Relaxed structures: In5GaNAs5

In In5GaNAs5, one In atom in 10 (site 5 of 5) was replaced by Al, Cd or Sn. All runs used one cell of 24 atoms, in which the atoms and the lattice relaxed.

In5GaNAs5 (P1), relaxed in HISS:
24
Lattice="-0.0003 -8.1825 0.0003 2.3752 -4.0909 -6.7128 10.7009 -2.0452 0.0043" pbc="T T T"
As 12.984 -10.228 -6.705
As 12.984 -6.136 -6.705
In 4.797 -12.272 -5.858
In 4.797 -8.181 -5.858
As 9.2 -10.227 -5.562
As 9.2 -6.136 -5.562
Ga 11.482 -10.226 -4.805
Ga 11.482 -6.135 -4.805
As 5.241 -10.226 -4.356
As 5.241 -6.135 -4.356
As 11.731 -12.272 -3.469
As 11.731 -8.18 -3.469
In 7.66 -10.228 -3.325
In 7.66 -6.137 -3.326
In 3.431 -6.139 -2.528
In 3.431 -2.048 -2.528
N 7.937 -8.182 -2.216
N 7.937 -4.091 -2.216
In 9.991 -8.183 -1.494
In 9.991 -4.091 -1.495
As 4.052 -8.184 -1.123
As 4.053 -4.093 -1.123
In 6.593 -8.182 -0.48
In 6.594 -4.091 -0.48

Al substituting for In (site 5 of 5) in In5GaNAs5 (P1), 1 in 10, relaxed in r2SCAN:
24
Lattice="0.0021 -8.1897 -0.0012 2.3879 -4.0964 -6.7291 10.7002 -2.0502 -0.0148" pbc="T T T"
As 12.982 -10.241 -6.735
As 12.994 -6.148 -6.73
In 4.814 -12.289 -5.888
In 4.808 -8.188 -5.893
As 9.191 -10.254 -5.586
As 9.229 -6.129 -5.565
Ga 11.493 -10.266 -4.819
Ga 11.518 -6.124 -4.808
As 5.254 -6.146 -4.368
As 5.165 -10.238 -4.321
As 11.726 -8.199 -3.5
As 11.883 -12.287 -3.441
In 7.637 -10.24 -3.346
In 7.675 -6.144 -3.337
In 3.434 -6.139 -2.532
Al 3.483 -2.051 -2.547
N 7.923 -8.198 -2.246
N 7.949 -4.092 -2.245
In 9.987 -8.197 -1.514
In 10.025 -4.093 -1.532
As 4.014 -8.286 -1.206
As 4.035 -3.999 -1.196
In 6.56 -8.203 -0.508
In 6.599 -4.082 -0.486

Al substituting for In (site 5 of 5) in In5GaNAs5 (P1), 1 in 10, relaxed in PBEsol:
24
Lattice="0.0039 -8.1614 -0.0016 2.3829 -4.0831 -6.7098 10.669 -2.0455 -0.0168" pbc="T T T"
As 12.956 -10.209 -6.72
As 12.966 -6.13 -6.714
In 4.811 -12.25 -5.871
In 4.804 -8.16 -5.877
As 9.163 -10.221 -5.574
As 9.199 -6.11 -5.553
Ga 11.464 -10.235 -4.81
Ga 11.487 -6.105 -4.798
As 5.153 -10.204 -4.307
As 5.234 -6.126 -4.347
As 11.685 -8.174 -3.493
As 11.84 -12.249 -3.432
In 7.619 -10.207 -3.336
In 7.654 -6.125 -3.327
In 3.414 -6.117 -2.52
Al 3.464 -2.045 -2.539
N 7.902 -8.172 -2.246
N 7.926 -4.081 -2.245
In 9.958 -8.171 -1.511
In 9.992 -4.081 -1.527
As 4.01 -8.256 -1.203
As 4.033 -3.987 -1.191
In 6.548 -8.175 -0.512
In 6.587 -4.07 -0.489

Al substituting for In (site 5 of 5) in In5GaNAs5 (P1), 1 in 10, relaxed in HSE06:
24
Lattice="-0.0001 -8.197 -0.0001 2.3853 -4.0985 -6.722 10.6983 -2.0491 -0.0126" pbc="T T T"
As 12.978 -10.246 -6.732
As 12.99 -6.149 -6.728
In 4.808 -12.298 -5.88
In 4.805 -8.195 -5.885
As 9.186 -10.26 -5.581
As 9.225 -6.132 -5.561
Ga 11.493 -10.269 -4.807
Ga 11.519 -6.125 -4.797
As 5.246 -6.149 -4.366
As 5.158 -10.245 -4.315
As 11.724 -8.2 -3.488
As 11.874 -12.293 -3.429
In 7.63 -10.247 -3.344
In 7.667 -6.147 -3.338
In 3.435 -6.144 -2.524
Al 3.48 -2.052 -2.537
N 7.92 -8.202 -2.241
N 7.946 -4.094 -2.24
In 9.98 -8.201 -1.51
In 10.017 -4.095 -1.526
As 4.014 -8.29 -1.201
As 4.036 -4.005 -1.192
In 6.56 -8.21 -0.506
In 6.599 -4.085 -0.486

Al substituting for In (site 5 of 5) in In5GaNAs5 (P1), 1 in 10, relaxed in HISS:
24
Lattice="-0.0003 -8.1359 0.0001 2.368 -4.0678 -6.6731 10.627 -2.0336 -0.0105" pbc="T T T"
As 12.891 -10.169 -6.68
As 12.902 -6.101 -6.677
In 4.774 -12.205 -5.837
In 4.771 -8.134 -5.84
As 9.124 -10.183 -5.538
As 9.16 -6.087 -5.519
Ga 11.415 -10.192 -4.772
Ga 11.437 -6.081 -4.763
As 5.129 -10.169 -4.284
As 5.213 -6.103 -4.334
As 11.648 -8.139 -3.462
As 11.79 -12.202 -3.406
In 7.58 -10.171 -3.318
In 7.615 -6.101 -3.31
In 3.413 -6.098 -2.508
Al 3.456 -2.036 -2.52
N 7.868 -8.141 -2.219
N 7.893 -4.063 -2.218
In 9.916 -8.139 -1.5
In 9.951 -4.063 -1.514
As 3.986 -8.225 -1.19
As 4.007 -3.978 -1.18
In 6.513 -8.148 -0.5
In 6.55 -4.055 -0.482

Cd substituting for In (site 5 of 5) in In5GaNAs5 (P1), 1 in 10, relaxed in r2SCAN:
24
Lattice="0.0114 -8.1355 -0.0195 2.3836 -4.0872 -6.776 10.8495 -2.0489 0.0467" pbc="T T T"
As 13.164 -10.205 -6.712
As 13.16 -6.142 -6.702
In 4.871 -12.186 -5.927
In 4.854 -8.18 -5.916
As 9.337 -10.188 -5.595
As 9.318 -6.144 -5.595
Ga 11.622 -10.21 -4.826
Ga 11.61 -6.118 -4.822
As 5.321 -6.121 -4.387
As 5.311 -10.19 -4.327
As 11.852 -12.238 -3.476
As 11.891 -8.166 -3.469
In 7.771 -10.186 -3.358
In 7.772 -6.119 -3.339
In 3.465 -6.113 -2.569
Cd 3.36 -2.027 -2.574
N 8.066 -8.148 -2.225
N 8.041 -4.088 -2.217
In 10.136 -8.153 -1.478
In 10.113 -4.083 -1.479
As 4.151 -8.164 -1.135
As 4.126 -4.057 -1.136
In 6.698 -8.138 -0.482
In 6.668 -4.085 -0.489

Cd substituting for In (site 5 of 5) in In5GaNAs5 (P1), 1 in 10, relaxed in PBEsol:
24
Lattice="0.0136 -8.0904 -0.0193 2.376 -4.065 -6.7578 10.8122 -2.0405 0.0472" pbc="T T T"
As 13.134 -10.152 -6.692
As 13.131 -6.112 -6.682
In 4.873 -12.114 -5.909
In 4.855 -8.141 -5.9
As 9.297 -10.132 -5.581
As 9.284 -6.115 -5.579
Ga 11.583 -10.156 -4.82
Ga 11.575 -6.091 -4.814
As 5.301 -6.089 -4.367
As 5.282 -10.133 -4.292
As 11.805 -12.174 -3.466
As 11.847 -8.127 -3.456
In 7.744 -10.131 -3.345
In 7.747 -6.088 -3.327
In 3.448 -6.08 -2.554
Cd 3.328 -2.012 -2.568
N 8.041 -8.106 -2.221
N 8.014 -4.068 -2.214
In 10.102 -8.111 -1.472
In 10.075 -4.064 -1.471
As 4.144 -8.132 -1.139
As 4.114 -4.019 -1.145
In 6.681 -8.095 -0.485
In 6.643 -4.063 -0.496

Cd substituting for In (site 5 of 5) in In5GaNAs5 (P1), 1 in 10, relaxed in HSE06:
24
Lattice="-0.0013 -8.1801 0.0008 2.3754 -4.0891 -6.7202 10.8586 -2.0433 0.0587" pbc="T T T"
As 13.158 -10.22 -6.647
As 13.155 -6.135 -6.649
In 4.839 -12.245 -5.859
In 4.838 -8.205 -5.857
As 9.331 -10.21 -5.53
As 9.317 -6.146 -5.541
Ga 11.621 -10.235 -4.754
Ga 11.612 -6.122 -4.758
As 5.302 -10.224 -4.28
As 5.309 -6.134 -4.341
As 11.846 -12.269 -3.412
As 11.896 -8.177 -3.412
In 7.764 -10.224 -3.307
In 7.766 -6.134 -3.301
In 3.455 -6.137 -2.513
Cd 3.355 -2.038 -2.538
N 8.061 -8.174 -2.185
N 8.041 -4.094 -2.188
In 10.108 -4.09 -1.452
In 10.127 -8.178 -1.441
As 4.152 -8.198 -1.112
As 4.133 -4.068 -1.12
In 6.672 -4.098 -0.466
In 6.7 -8.17 -0.447

Sn substituting for In (site 5 of 5) in In5GaNAs5 (P1), 1 in 10, relaxed in r2SCAN:
24
Lattice="-0.0001 -8.2915 0.0061 2.3938 -4.1407 -6.7677 10.7843 -2.0728 0.0057" pbc="T T T"
In 4.778 -8.254 -5.896
In 4.783 -4.176 -5.896
As 9.203 -10.367 -5.598
As 9.239 -6.204 -5.581
Ga 11.527 -10.339 -4.877
Ga 11.552 -6.234 -4.876
As 5.32 -10.358 -4.425
As 5.334 -6.215 -4.398
As 11.836 -12.431 -3.522
As 11.808 -8.288 -3.518
In 7.767 -10.364 -3.235
In 7.764 -6.217 -3.249
Sn 3.499 -10.363 -2.568
In 3.457 -6.216 -2.616
N 7.999 -8.293 -2.222
N 8.011 -4.143 -2.223
In 10.066 -8.292 -1.511
In 10.074 -4.149 -1.499
As 4.074 -8.278 -1.129
As 4.078 -4.154 -1.129
In 6.684 -8.306 -0.463
In 6.696 -4.132 -0.457
As 10.669 -6.222 -0.002
As 10.68 -2.071 -0.009

Sn substituting for In (site 5 of 5) in In5GaNAs5 (P1), 1 in 10, relaxed in PBEsol:
24
Lattice="0.0005 -8.2649 0.0076 2.3871 -4.1264 -6.7428 10.745 -2.067 0.0034" pbc="T T T"
In 4.768 -8.226 -5.874
In 4.772 -4.163 -5.874
As 9.161 -10.334 -5.579
As 9.198 -6.183 -5.562
Ga 11.485 -10.307 -4.862
Ga 11.513 -6.212 -4.861
As 5.307 -10.324 -4.409
As 5.316 -6.195 -4.374
As 11.788 -12.39 -3.513
As 11.758 -8.261 -3.509
In 7.738 -10.332 -3.223
In 7.737 -6.197 -3.236
In 3.435 -6.195 -2.605
Sn 3.484 -2.065 -2.56
N 7.97 -8.268 -2.22
N 7.983 -4.13 -2.222
In 10.03 -8.266 -1.505
In 10.041 -4.136 -1.498
As 4.066 -8.242 -1.12
As 4.074 -4.148 -1.12
In 6.662 -8.28 -0.463
In 6.677 -4.119 -0.456
As 10.635 -6.203 -0.007
As 10.646 -2.066 -0.015

Sn substituting for In (site 5 of 5) in In5GaNAs5 (P1), 1 in 10, relaxed in HSE06:
24
Lattice="0.0006 -8.2944 0.0016 2.3906 -4.146 -6.7663 10.7746 -2.0744 0.0067" pbc="T T T"
In 4.773 -8.258 -5.897
In 4.778 -4.182 -5.898
As 9.183 -10.377 -5.602
As 9.22 -6.21 -5.582
Ga 11.513 -10.347 -4.878
Ga 11.539 -6.242 -4.875
As 5.317 -10.367 -4.433
As 5.333 -6.22 -4.403
As 11.829 -12.44 -3.52
As 11.799 -8.296 -3.514
In 7.764 -10.369 -3.225
In 7.761 -6.221 -3.237
Sn 3.5 -10.368 -2.577
In 3.459 -6.221 -2.622
N 7.992 -8.297 -2.221
N 8.004 -4.146 -2.218
In 10.053 -8.294 -1.513
In 10.06 -4.149 -1.496
As 4.069 -8.286 -1.138
As 4.073 -4.155 -1.135
In 6.68 -8.31 -0.468
In 6.693 -4.133 -0.457
As 10.662 -6.225 -0.006
As 10.673 -2.07 -0.011
